Relaxed structures: AgBi2F8

Hydrostatic pressure was applied to AgBi2F8. The atoms and the lattice relaxed at each pressure.

AgBi2F8 (C2/m), at 5 GPa, relaxed in r2SCAN (VASP):
{"group": "C2/m", "cell": {"a": 14.026, "b": 3.662, "c": 5.691, "beta": 109.83}, "sites": [["Ag", "2a", 0, 0, 0], ["Bi", "4i", 0.1727, 0.5, 0.6826], ["F", "4i", 0.026, 0.5, 0.815], ["F", "4i", 0.0907, 0, 0.4639], ["F", "4i", 0.1745, 0, 0.9643], ["F", "4i", 0.2103, 0.5, 0.3207]]}

AgBi2F8 (C2/m), at 5 GPa, relaxed in PBEsol (Quantum ESPRESSO):
{"group": "C2/m", "cell": {"a": 14.105, "b": 3.624, "c": 5.694, "beta": 109.29}, "sites": [["Ag", "2a", 0, 0, 0], ["Bi", "4i", 0.1735, 0.5, 0.6845], ["F", "4i", 0.0274, 0.5, 0.8183], ["F", "4i", 0.0906, 0, 0.465], ["F", "4i", 0.1748, 0, 0.9661], ["F", "4i", 0.2112, 0.5, 0.3219]]}

AgBi2F8 (C2/m), at 10 GPa, relaxed in r2SCAN (VASP):
{"group": "C2/m", "cell": {"a": 13.63, "b": 3.673, "c": 5.602, "beta": 110.57}, "sites": [["Ag", "2a", 0, 0, 0], ["Bi", "4i", 0.171, 0.5, 0.6796], ["F", "4i", 0.0221, 0.5, 0.8061], ["F", "4i", 0.0897, 0, 0.4603], ["F", "4i", 0.1727, 0, 0.9615], ["F", "4i", 0.2072, 0.5, 0.3128]]}

AgBi2F8 (C2/m), at 10 GPa, relaxed in PBEsol (Quantum ESPRESSO):
{"group": "C2/m", "cell": {"a": 13.649, "b": 3.644, "c": 5.591, "beta": 110.16}, "sites": [["Ag", "2a", 0, 0, 0], ["Bi", "4i", 0.1716, 0.5, 0.6808], ["F", "4i", 0.0227, 0.5, 0.8077], ["F", "4i", 0.0894, 0, 0.4598], ["F", "4i", 0.1726, 0, 0.9633], ["F", "4i", 0.208, 0.5, 0.3133]]}

AgBi2F8 (C2/m), at 15 GPa, relaxed in r2SCAN (VASP):
{"group": "C2/m", "cell": {"a": 13.329, "b": 3.686, "c": 5.511, "beta": 110.94}, "sites": [["Ag", "2a", 0, 0, 0], ["Bi", "4i", 0.1699, 0.5, 0.6775], ["F", "4i", 0.0189, 0.5, 0.7982], ["F", "4i", 0.0898, 0, 0.4585], ["F", "4i", 0.1711, 0, 0.9598], ["F", "4i", 0.2048, 0.5, 0.3054]]}

AgBi2F8 (C2/m), at 15 GPa, relaxed in PBEsol (Quantum ESPRESSO):
{"group": "C2/m", "cell": {"a": 13.302, "b": 3.668, "c": 5.49, "beta": 110.58}, "sites": [["Ag", "2a", 0, 0, 0], ["Bi", "4i", 0.1701, 0.5, 0.6782], ["F", "4i", 0.0187, 0.5, 0.7983], ["F", "4i", 0.0896, 0, 0.4574], ["F", "4i", 0.1706, 0, 0.9615], ["F", "4i", 0.2054, 0.5, 0.3052]]}

AgBi2F8 (C2/m), at 20 GPa, relaxed in r2SCAN (VASP):
{"group": "C2/m", "cell": {"a": 12.731, "b": 3.965, "c": 5.2, "beta": 113.17}, "sites": [["Ag", "2a", 0, 0, 0], ["Bi", "4i", 0.1654, 0.5, 0.661], ["F", "4i", 0.0093, 0.5, 0.7457], ["F", "4i", 0.1009, 0, 0.4266], ["F", "4i", 0.1547, 0, 0.9325], ["F", "4i", 0.1977, 0.5, 0.2655]]}

AgBi2F8 (C2/m), at 20 GPa, relaxed in PBEsol (Quantum ESPRESSO):
{"group": "C2/m", "cell": {"a": 12.688, "b": 3.955, "c": 5.179, "beta": 113.17}, "sites": [["Ag", "2a", 0, 0, 0], ["Bi", "4i", 0.1659, 0.5, 0.6616], ["F", "4i", 0.0095, 0.5, 0.7476], ["F", "4i", 0.1007, 0, 0.4249], ["F", "4i", 0.1552, 0, 0.9328], ["F", "4i", 0.1985, 0.5, 0.2653]]}
